Crystal record: WTaAl2 (P4/mmm)

This crystal was modelled from TiTaAl2 (P4/mmm; itself made from TiAl by substitution) by replacing Ti by W.

Method
The geometry is from PBEsol (our DFT code, 420 eV cutoff) under symmetry constraints. Values from the machine-learned potential PET-OMAD-S follow a separate relaxation.

Computing times, on virtual CPUs of a shared Intel Xeon (Granite Rapids) server
Method | k-points | One run
PBEsol (our DFT code) | 12×12×4 | 20 s on 1 CPU
r2SCAN (our DFT code) | 12×12×4 | 12 s on 1 CPU
PET-OMAD-S | n/a | under 1 s on 1 CPU
One run is the wall time to compute the 4-atom cell from scratch, at fixed geometry with those k-points, plus any analysis of its bands, orbitals and charges, which differs between methods.

A machine-learned potential finds that this structure, once disturbed, distorts and gains at least 15 meV per atom. The plasma energy is the unscreened one, from the bands' slopes on the Fermi surface, which was sampled on a fine grid of its own, and not on the k-mesh. It is not the plasmon's energy, which is shifted by transitions between bands. Among metals that have been measured, Drude fits to optical data mostly come within 10% of such values for simple and noble metals. They are up to about 40% lower for transition metals and their compounds, and lower still for strongly correlated ones. The mean over directions is a root mean square. Spin-orbit coupling can matter with Ta and W: in tests on metals with 5d elements, it lowered the plasma energy by 5% typically and 17% at most. The product ρλ of resistivity and mean free path follows from the Fermi surface alone, which was sampled on a fine grid of its own, and not on the k-mesh. It assumes one mean free path λ for all electrons, and gives neither ρ nor λ by itself. The smaller it is, the less resistivity a thin film's or wire's surfaces add. As a guide to real films it is rough: among metals that have been measured, fits to resistivity against thickness match it for some, and are larger for most, at times tenfold. The mean over directions is a harmonic one. Spin-orbit coupling can matter with Ta and W: in tests on W and Pt, it raised ρλ by 10 to 25%.

Structure
{"space_group": "P4/mmm (No. 123)", "abc_angstrom": [2.757, 2.757, 8.274], "angles": [90, 90, 90], "sites": [["Al", "2g", 0, 0, 0.255], ["W", "1d", 0.5, 0.5, 0.5], ["Ta", "1c", 0.5, 0.5, 0]]}

Properties
Method | Formation energy (eV/atom) | Volume per atom (Å³) | Drude plasma energy (mean over directions), in eV | Resistivity times mean free path, ρλ (mean over directions), in 10⁻¹⁶ Ω m²
PBEsol | −0.040 | 15.72 | 6.39 | 8.24
PET-OMAD-S | −0.052 | 15.72 | n/a | n/a

It has no band gap in PBEsol, and the states at the Fermi level are mainly W d and Ta d. The force field EAM has no result, as it relaxes the parent to another structure.

Stability
At 0 K, PBEsol finds it unstable against strain, though LDA in the program VASP finds no imaginary vibration at the zone centre.